Relaxed structures: Co2NiAg

In Co2NiAg, one Ni atom in 8 was replaced by Fe or Pd. All runs used one cell of 32 atoms, in which the atoms and the lattice relaxed.

Fe substituting for Ni in Co2NiAg (P4/mmm), 1 in 8, spin-polarized, relaxed in PBEsol:
{"group": "I4/mmm", "cell": {"a": 10.149, "c": 7.473}, "sites": [["Ag", "8i", 0, 0.2519, 0], ["Ag", "8j", 0, 0.2496, 0.5], ["Co", "16k", 0.1241, 0.3759, 0.25], ["Co", "16m", 0.1241, 0.1241, 0.2486], ["Fe", "2a", 0, 0, 0], ["Ni", "2b", 0, 0, 0.5], ["Ni", "4c", 0, 0.5, 0], ["Ni", "8h", 0.2499, 0.2499, 0]]}

Fe substituting for Ni in Co2NiAg (P4/mmm), 1 in 8, spin-polarized, relaxed in r2SCAN:
{"group": "I4/mmm", "cell": {"a": 10.226, "c": 7.689}, "sites": [["Ag", "8i", 0, 0.2527, 0], ["Ag", "8j", 0, 0.2503, 0.5], ["Co", "16k", 0.126, 0.374, 0.25], ["Co", "16m", 0.1223, 0.1223, 0.2495], ["Fe", "2a", 0, 0, 0], ["Ni", "2b", 0, 0, 0.5], ["Ni", "4c", 0, 0.5, 0], ["Ni", "8h", 0.2491, 0.2491, 0]]}

Pd substituting for Ni in Co2NiAg (P4/mmm), 1 in 8, spin-polarized, relaxed in PBEsol:
{"group": "I4/mmm", "cell": {"a": 10.182, "c": 7.506}, "sites": [["Ag", "8i", 0, 0.2546, 0], ["Ag", "8j", 0, 0.2501, 0.5], ["Co", "16k", 0.125, 0.375, 0.25], ["Co", "16m", 0.1292, 0.1292, 0.2522], ["Ni", "2b", 0, 0, 0.5], ["Ni", "4c", 0, 0.5, 0], ["Ni", "8h", 0.2497, 0.2497, 0], ["Pd", "2a", 0, 0, 0]]}

Pd substituting for Ni in Co2NiAg (P4/mmm), 1 in 8, spin-polarized, relaxed in r2SCAN:
{"group": "I4/mmm", "cell": {"a": 10.27, "c": 7.697}, "sites": [["Ag", "8i", 0, 0.2547, 0], ["Ag", "8j", 0, 0.25, 0.5], ["Co", "16k", 0.1224, 0.3776, 0.25], ["Co", "16m", 0.1303, 0.1303, 0.252], ["Ni", "2b", 0, 0, 0.5], ["Ni", "4c", 0, 0.5, 0], ["Ni", "8h", 0.2499, 0.2499, 0], ["Pd", "2a", 0, 0, 0]]}
